Tetragonal LuCuSn2 from first principles

LuCuSn2 was modelled from LuZnSn2 (P4/nmm) by replacing Zn by Ga, then replacing Ga by Cu.

Method
Structure relaxed by r2SCAN in our DFT code. Relaxed separately: PBEsol (our DFT code) and the machine-learned potential PET-OMAD-S.

Computing times, on virtual CPUs of a shared AMD EPYC server
Method | k-points | One run
r2SCAN (our DFT code) | 8×8×4 | 65 s on 1 CPU
r2SCAN (VASP) | 8×8×4 | not given
PBEsol (our DFT code) | 8×8×4 | 43 s on 1 CPU
r2SCAN+rVV10+SOC (our DFT code) | 8×8×4 | 82 s on 2 CPUs
HSE06 (our DFT code) | 7×7×3 | 52 s on 4 CPUs
HISS+SOC (our DFT code) | 7×7×3 | 2.4 min on 16 CPUs
PET-OMAD-S | n/a | under 1 s on 1 CPU
One run is the wall time to compute the 8-atom cell from scratch, at fixed geometry with those k-points, plus any analysis of its bands, orbitals and charges, which differs between methods.

The density of states is a broadened average over interpolated bands, and can be 20% or more from the value at the Fermi level itself.

Structure
The crystal is tetragonal (P4/nmm). Its primitive cell in extended XYZ format, in Å:
8
Lattice="4.3115 0 0 0 4.3115 0 0 0 9.1949" pbc="T T T"
Cu 0 0 0
Cu 2.156 2.156 0
Sn 0 0 4.597
Sn 2.156 2.156 4.597
Sn 2.156 0 7.653
Sn 0 2.156 1.542
Lu 2.156 0 2.147
Lu 0 2.156 7.048

Properties
Property | r2SCAN | PBEsol | PET-OMAD-S
Formation energy (eV/atom) | −0.404 | −0.454 | −0.462
Volume per atom (Å³) | 21.37 | 20.74 | 20.81
Bulk modulus (GPa) | n/a | 79 | 69
Density of states at E_F (states/eV per atom) | 0.35 | 0.36 | n/a
Shear modulus (GPa) | n/a | 40 | 36
Debye temperature from elasticity (K) | n/a | 248 | 235
Highest phonon at Γ (cm⁻¹) | n/a | 185 | 178

It has no band gap in r2SCAN, and the states at the Fermi level are mainly Sn p and Lu d. It has none in HSE06 or HISS+SOC either. With 11×11×5 k-points in place of 8×8×4, r2SCAN gives a density of states at E_F of 0.38 states/eV per atom.

Stability
At 0 K, PBEsol finds no imaginary vibration at the zone centre, though PET-OMAD-S finds a vibration that is very soft or unstable.